Computed properties of ScGa2AlN4 (Cm)

ScGa2AlN4 was built from Sc3AlN4 (C2/m; itself made from ScN by substitution) by replacing 66.7% of the Sc by Ga in an ordered pattern.

Method
The DFT code relaxed the cell in PBE, with the DFT code's soft PAW datasets, plane waves to 420 eV, Gaussian smearing of 0.02 eV. That geometry also served for the hybrid HSE06. A copy was also relaxed with the machine-learned potential SevenNet-l3i5.

Computing times, on virtual CPUs of a shared Intel Xeon (Granite Rapids) server
Method | k-points | One run
PBE | 8×8×5 | 89 s on 1 CPU
HSE06 | 5×5×3 | 2.4 min on 2 CPUs
SevenNet-l3i5 | n/a | under 1 s on 1 CPU
One run is the wall time to compute the 8-atom cell from scratch, at fixed geometry with those k-points, plus any analysis of its bands, orbitals and charges, which differs between methods.

Structure
The crystal is monoclinic (Cm). Its primitive cell in JSON:
{"lattice_angstrom": [[5.0291, -1.5236, 0.0018], [5.0291, 1.5236, 0.0018], [-0.9125, 0.0, 5.1639]], "species": ["N", "N", "N", "N", "Al", "Ga", "Ga", "Sc"], "fractional": [[0.1233, 0.1233, 0.3564], [0.882, 0.882, 0.6311], [0.6163, 0.6163, 0.8825], [0.3819, 0.3819, 0.1316], [0.0032, 0.0032, 0.0051], [0.7499, 0.7499, 0.2475], [0.4956, 0.4956, 0.498], [0.2477, 0.2477, 0.748]]}

Stability
At 0 K, PBE finds no imaginary vibration at the zone centre.

Properties
Property | Method and value
Band gap (eV) | PBE gives 1.85, HSE06 gives 3.07
Formation energy (eV/atom) | PBE gives −0.715, SevenNet-l3i5 gives −0.787
Volume per atom (Å³) | PBE gives 9.89, SevenNet-l3i5 gives 9.94
Mean static permittivity | PBE gives 52.7
Bulk modulus (GPa) | PBE gives 208, SevenNet-l3i5 gives 207
Harmonic-mean electron mass (m_e) | PBE gives 0.356

In PBE the gap is indirect; the valence edge is mainly N p.